Monoclinic Cd6TeSSe4 from first principles

This crystal was derived from Cd3SSe2 (Cm; itself made from CdSe by substitution) by replacing 50% of the S by Te in an ordered pattern.

We optimised the atoms and lattice with plane-wave PBEsol in VASP, keeping the symmetry. We then ran the hybrid HSE06@PBE (GPAW) on the result. For comparison we relaxed it with the machine-learned potential PET-MAD-S 1.6.

Computing times, on virtual CPUs of a shared server
Method | k-points | One run
PBEsol (VASP) | 6×4×6 | not given
GLLB-SC (GPAW) | 6×4×6 | 3.9 min on 8 CPUs
HSE06@PBE (GPAW) | 3×2×3 | 6.5 min on 4 CPUs
PET-MAD-S 1.6 | n/a | under 1 s on 1 CPU
One run is the wall time to compute the 12-atom cell from scratch, at fixed geometry with those k-points, plus any analysis of its bands, orbitals and charges, which differs between methods.

Spin-orbit coupling is left out of the properties listed below, though the crystal holds Te. The formation energy's elemental references include the S8 molecule.

data_Cd6TeSSe4
_symmetry_space_group_name_H-M 'Cm'
_symmetry_Int_Tables_number 8
_cell_length_a 22.464
_cell_length_b 4.326
_cell_length_c 7.055
_cell_angle_alpha 90
_cell_angle_beta 90.1
_cell_angle_gamma 90
loop_
_atom_site_label
_atom_site_fract_x
_atom_site_fract_y
_atom_site_fract_z
Te1 0.5557 0 0.8713
S1 0.2266 0 0.8795
Se1 0.1148 0 0.3734
Se2 0.7758 0 0.3791
Se3 0.8844 0 0.8755
Se4 0.4424 0 0.3761
Cd1 0.5559 0 0.4757
Cd2 0.1211 0 0.0008
Cd3 0.2234 0 0.5187
Cd4 0.774 0 0.0019
Cd5 0.8873 0 0.5004
Cd6 0.4385 0 0.0027

Property | Method and value
Band gap (eV) | PBEsol gives 0.33, HSE06@PBE gives 1.17
Formation energy (eV/atom) | PBEsol gives −0.528, PET-MAD-S 1.6 gives −0.733
Volume per atom (Å³) | PBEsol gives 28.56, PET-MAD-S 1.6 gives 29.21
Bulk modulus (GPa) | PET-MAD-S 1.6 gives 47

In PBEsol the gap is direct; the valence edge is mainly Te p and Se p; the conduction edge is mainly Cd s and Se s.

At 0 K, PET-MAD-S 1.6 finds no imaginary vibration in a supercell of 24 atoms.